Relaxed structures: Zr2HfTiO8

One point defect at a time was put into Zr2HfTiO8: O vacancy (next to 1 Hf and 2 Zr); Hf-on-Zr antisite. The perfect cell has 36 atoms. Its lattice was held, and the atoms relaxed.

A neutral O vacancy (next to 1 Hf and 2 Zr) in Zr2HfTiO8 (Immm), 36-atom cell, relaxed in PBEsol (VASP):
{"group": "Imm2", "cell": {"a": 6.771, "b": 18.958, "c": 6.751}, "sites": [["Hf", "2b", 0, 0.5, 0.5105], ["Hf", "4d", 0, 0.1667, 0.4998], ["O", "2a", 0, 0, 0.2038], ["O", "2a", 0, 0, 0.7969], ["O", "2b", 0, 0.5, 0.8071], ["O", "4d", 0, 0.1661, 0.8016], ["O", "4d", 0, 0.167, 0.1966], ["O", "4d", 0, 0.3319, 0.2012], ["O", "4d", 0, 0.3353, 0.7944], ["O", "8e", 0.189, 0.4145, 0.4904], ["O", "8e", 0.1896, 0.2542, 0.4995], ["O", "8e", 0.1918, 0.0804, 0.5016], ["Ti", "2a", 0, 0, 0.5104], ["Ti", "4d", 0, 0.3333, 0.5018], ["Zr", "4d", 0, 0.0831, 0.0034], ["Zr", "4d", 0, 0.2499, 0.9953], ["Zr", "4d", 0, 0.4159, 0.0098]]}

A neutral Hf-on-Zr antisite in Zr2HfTiO8 (Immm), 36-atom cell, relaxed in PBEsol (VASP):
36
Lattice="6.7515 0 0 0 0 6.7707 3.3757 -9.4791 -3.3853" pbc="T T T"
O 6.751 -7.826 -2.105
O 3.376 -7.977 -1.28
O 3.376 -4.662 -1.28
Zr 6.751 -7.897 0
Hf 3.376 -6.317 0
O 5.417 -6.314 0
O 8.086 -6.314 0
Zr 6.751 -4.729 0
Ti 3.376 -3.153 0
O 1.364 -3.14 0
O 5.387 -3.14 0
Hf 6.751 -1.58 0
O 1.332 -0.019 0
Hf 3.376 -0.001 0
O 5.42 -0.019 0
O 3.376 -7.977 1.28
O 3.376 -4.662 1.28
O 3.376 -1.656 1.281
O 6.751 -7.826 2.105
O 6.751 -4.815 2.105
O 6.751 -1.507 2.093
Zr 3.376 -7.908 3.385
O 4.745 -6.326 3.385
Ti 6.751 -6.317 3.385
O 8.758 -6.326 3.385
Zr 3.376 -4.744 3.385
O 2.041 -3.162 3.385
O 4.711 -3.162 3.385
Hf 6.751 -3.154 3.385
Zr 3.376 -1.579 3.385
Ti 0 -0.001 3.385
O 2.005 0.001 3.385
O 4.747 0.001 3.385
O 6.751 -4.815 4.666
O 6.751 -1.507 4.677
O 3.376 -1.656 5.489
